Orthorhombic HfAu5 from first principles

HfAu5 was modelled from HfRh5 (Cmmm) by replacing Rh by Au.

Method
r2SCAN: meta-GGA DFT (our DFT code), gave the structure
PBEsol: plane-wave DFT (our DFT code), relaxed for itself
PET-OMat-S: machine-learned potential, relaxed for itself

Computing times, on virtual CPUs of a shared AMD EPYC server
Method | k-points | One run
r2SCAN (our DFT code) | 11×11×10 | 2.3 min on 1 CPU
r2SCAN (VASP) | 11×11×10 | not given
PBEsol (our DFT code) | 11×11×10 | 96 s on 1 CPU
r2SCAN-L (VASP) | 11×11×10 | not given
r2SCAN+rVV10 (our DFT code) | 11×11×10 | 59 s on 2 CPUs
HSE06 (our DFT code) | 9×9×8 | 48 s on 12 CPUs
HSEsol (our DFT code) | 9×9×8 | 44 s on 12 CPUs
PET-OMat-S | n/a | under 1 s on 1 CPU
One run is the wall time to compute the 6-atom cell from scratch, at fixed geometry with those k-points, plus any analysis of its bands, orbitals and charges, which differs between methods.

The density of states is a broadened average over interpolated bands, and can be 20% or more from the value at the Fermi level itself.

Structure
The crystal is orthorhombic (Cmmm). Its primitive cell in fractional coordinates:
a, b, c = 6.429, 6.429, 4.074 Å; α, β, γ = 90°, 90°, 139.97°
Au 0.5 0.5 0.5
Au 0.6629 0.3372 0
Au 0.3372 0.6629 0
Au 0.8358 0.1642 0.5
Au 0.1642 0.8358 0.5
Hf 0 0 0

Properties
Property | r2SCAN | PBEsol | PET-OMat-S
Formation energy (eV/atom) | −0.271 | −0.282 | −0.286
Volume per atom (Å³) | 18.05 | 17.56 | 18.39
Bulk modulus (GPa) | n/a | 168 | 136
Density of states at E_F (states/eV per atom) | 0.41 | 0.45 | n/a
Shear modulus (GPa) | n/a | 34 | 23
Debye temperature from elasticity (K) | n/a | 177 | 147
Highest phonon at Γ (cm⁻¹) | n/a | 141 | 129

It has no band gap in r2SCAN, and the states at the Fermi level are mainly Hf d and Au d. It has none in HSE06 or HSEsol either.

Stability
At 0 K, PBEsol finds no imaginary vibration at the zone centre.